Relaxed structures: Ge3N4

One point defect at a time was put into Ge3N4: N vacancy (site 2 of 2); Ge vacancy; N interstitial. The perfect cell has 28 atoms. Its lattice was held, and the atoms relaxed.

Ge3N4 (P63/m), relaxed in LDA (Quantum ESPRESSO):
{"group": "P6_3/m", "cell": {"a": 7.998, "c": 3.062}, "sites": [["Ge", "6h", 0.1692, 0.7626, 0.25], ["N", "2c", "1/3", "2/3", 0.25], ["N", "6h", 0.0255, 0.6951, 0.75]]}

A neutral N vacancy (site 2 of 2) in Ge3N4 (P63/m), 28-atom cell, spin-polarized, relaxed in LDA (Quantum ESPRESSO):
{"group": "P-6", "cell": {"a": 7.998, "c": 6.124}, "sites": [["Ge", "3j", 0.4218, 0.1808, 0], ["Ge", "3k", 0.4047, 0.1712, 0.5], ["Ge", "6l", 0.1728, 0.7669, 0.249], ["N", "1f", "2/3", "1/3", 0.5], ["N", "2h", "1/3", "2/3", 0.2497], ["N", "3j", 0.0276, 0.7036, 0], ["N", "3k", 0.03, 0.7043, 0.5], ["N", "6l", 0.3383, 0.0304, 0.2487]]}

A neutral Ge vacancy in Ge3N4 (P63/m), 28-atom cell, spin-polarized, relaxed in LDA (Quantum ESPRESSO):
27
Lattice="0 0 6.124 7.9975 0 0 3.9988 6.926 0" pbc="T T T"
Ge 2.327 1.583 0.997
N 3.992 2.333 0.997
N 6.792 2.374 0.997
Ge 4.325 4.126 0.997
N 10.628 4.896 0.997
N 6.487 6.7 0.997
N 1.429 2.055 2.521
Ge 7.722 2.768 2.498
N 5.151 4.637 2.54
N 8.039 4.588 2.542
Ge 9.718 5.353 2.529
Ge 6.623 5.74 2.527
N 5.259 0.185 2.556
Ge 5.425 1.191 4.059
Ge 2.307 1.629 4.059
N 3.99 2.338 4.059
N 6.911 2.264 4.059
Ge 4.284 4.134 4.059
N 10.6 4.837 4.059
N 6.573 6.735 4.059
N 5.259 0.185 5.562
N 1.429 2.055 5.597
Ge 7.722 2.768 5.62
N 5.151 4.637 5.578
N 8.039 4.588 5.576
Ge 9.718 5.353 5.589
Ge 6.623 5.74 5.591

A neutral N interstitial in Ge3N4 (P63/m), 28-atom cell, spin-polarized, relaxed in LDA (Quantum ESPRESSO):
29
Lattice="0 0 6.124 7.9975 0 0 3.9988 6.926 0" pbc="T T T"
Ge 5.473 1.135 0.944
Ge 2.36 1.619 0.944
N 6.99 2.171 0.944
N 4.048 2.253 0.944
Ge 4.352 4.029 0.944
N 10.706 4.872 0.944
N 6.578 6.725 0.944
N 5.321 4.435 2.412
Ge 6.666 5.661 2.408
N 5.424 0.158 2.498
N 1.51 2.135 2.465
Ge 7.789 2.768 2.473
N 8.102 4.58 2.46
Ge 9.787 5.279 2.477
Ge 5.474 1.219 4.006
Ge 2.411 1.786 4.006
N 6.969 2.264 4.006
N 4.101 2.397 4.006
Ge 4.4 4.364 4.006
N 10.585 4.702 4.006
N 4.761 6.467 4.006
N 6.116 6.683 4.006
N 5.424 0.158 5.514
N 1.51 2.135 5.547
Ge 7.789 2.768 5.539
Ge 9.787 5.279 5.535
N 5.321 4.435 5.6
N 8.102 4.58 5.552
Ge 6.666 5.661 5.605
